Nb6WCN6 (P3m1)

The starting structure is that of NbN (P-6m2), with 1/7 of the Nb replaced by W and 1/7 of the N replaced by C in one ordered arrangement.

We optimised the atoms and lattice with plane-wave r2SCAN in our DFT code, keeping the symmetry. For comparison we relaxed it with PBEsol (our DFT code), the machine-learned potential PET-OMat-S and the hybrid HSE06 (our DFT code).

Computing times, on virtual CPUs of a shared AMD EPYC server
Method | k-points | One run
r2SCAN (our DFT code) | 13×13×2 | 82 s on 1 CPU
r2SCAN (VASP) | 13×13×2 | not given
PBEsol (our DFT code) | 13×13×2 | 44 s on 1 CPU
MS0 (VASP) | 13×13×2 | not given
r2SCAN+SOC (our DFT code) | 13×13×2 | 97 s on 2 CPUs
HSE06 (our DFT code) | 12×12×2 | 46 s on 8 CPUs
PET-OMat-S | n/a | under 1 s on 1 CPU
PBEsol+DMFT (w2dynamics) | 14×14×2 | not given
One run is the wall time to compute the 14-atom cell from scratch, at fixed geometry with those k-points, plus any analysis of its bands, orbitals and charges, which differs between methods. DMFT's k-points and times are for primitive cells, which can have fewer atoms, and one run covers its bands and all the iterations of its loop.

The formation energy's elemental references include diamond-cubic C. HSE06 tends to make a metal's bands too wide and its moments too large, so a GGA is often nearer to measurement. The density of states is a broadened average over interpolated bands, and can be 20% or more from the value at the Fermi level itself.

Trigonal, P3m1 (No. 156), with a = 2.947 Å, c = 20.119 Å
C 1a (0, 0, 0.4235)
N 1a (0, 0, 0.0006), 1a (0, 0, 0.1437), 1a (0, 0, 0.2877), 1a (0, 0, 0.5721), 1a (0, 0, 0.7146), 1a (0, 0, 0.8575)
Nb 1b (1/3, 2/3, 0.0718), 1b (1/3, 2/3, 0.2149), 1b (1/3, 2/3, 0.4993), 1b (1/3, 2/3, 0.6427), 1b (1/3, 2/3, 0.7857), 1b (1/3, 2/3, 0.9288)
W 1b (1/3, 2/3, 0.3573)

Method | Formation energy (eV/atom) | Bulk modulus (GPa) | Density of states within 0.4 eV of E_F (states/eV per atom) | Shear modulus (GPa)
r2SCAN | −1.143 | n/a | 0.14 | n/a
PBEsol | −1.144 | 345 | 0.17 | 233
PET-OMat-S | −0.981 | 321 | n/a | 214
HSE06 | −1.102 | 359 | 0.09 | 249

At 0 K, PBEsol finds no imaginary vibration at the zone centre.